Hexagonal KIF2 from first principles

This crystal was built from CsIF2 (P63/mmc) by replacing Cs by K.

How was it computed?
HSE06: hybrid DFT (our DFT code), gave the structure
r2SCAN: meta-GGA DFT (our DFT code), relaxed for itself
DD-r2SCANH+SOC: dielectric-dependent hybrid DFT (our DFT code), at the HSE06 geometry
PET-MAD-S 1.6: machine-learned potential, relaxed for itself

Computing times, on virtual CPUs of a shared AMD EPYC server
Method | k-points | One run
HSE06 (our DFT code) | 6×6×2 | 41 s on 2 CPUs
r2SCAN (our DFT code) | 6×6×2 | 17 s on 1 CPU
r2SCAN+D3(BJ) (GPAW) | 6×6×2 | not given
DD-r2SCANH+SOC (our DFT code) | 3×3×1 | 78 s on 2 CPUs
PET-MAD-S 1.6 | n/a | under 1 s on 1 CPU
One run is the wall time to compute the 8-atom cell from scratch, at fixed geometry with those k-points, plus any analysis of its bands, orbitals and charges, which differs between methods. One run of DD-r2SCANH+SOC (our DFT code) leaves out the run for its permittivity.

The formation energy's elemental references include the I2 molecule. DD-r2SCANH is a dielectric-dependent global hybrid on r2SCAN, whose share of exact exchange is 1/ε∞. By the cell's electronic permittivity in r2SCAN, 1/ε∞ is 43.1%.

Where are the atoms?
The crystal is hexagonal, P63/mmc (No. 194), with a = 4.424 Å, c = 12.613 Å. Its sites are F 4f (1/3, 2/3, 0.0833); I 2c (1/3, 2/3, 1/4); K 2a (0, 0, 0). K has 6 F at 2.76 Å.

What does the calculation predict?
Property | HSE06 | r2SCAN | DD-r2SCANH+SOC | PET-MAD-S 1.6
Band gap (eV) | 3.06 | 2.13 | 5.05 | n/a
Formation energy (eV/atom) | −1.936 | −2.037 | n/a | −2.071
Volume per atom (Å³) | 26.72 | 25.80 | n/a | 26.11
Harmonic-mean electron mass (m_e) | n/a | 0.844 | n/a | n/a
Harmonic-mean hole mass (m_e) | n/a | 1.26 | n/a | n/a
Highest TO phonon at Γ (cm⁻¹) | 476 | 468 | n/a | 482

In HSE06 the gap is direct. LDA in the program VASP disagrees on the volume per atom, giving 23.34 Å³.

What is known of its stability?
At 0 K, HSE06 finds a vibration that is very soft or unstable.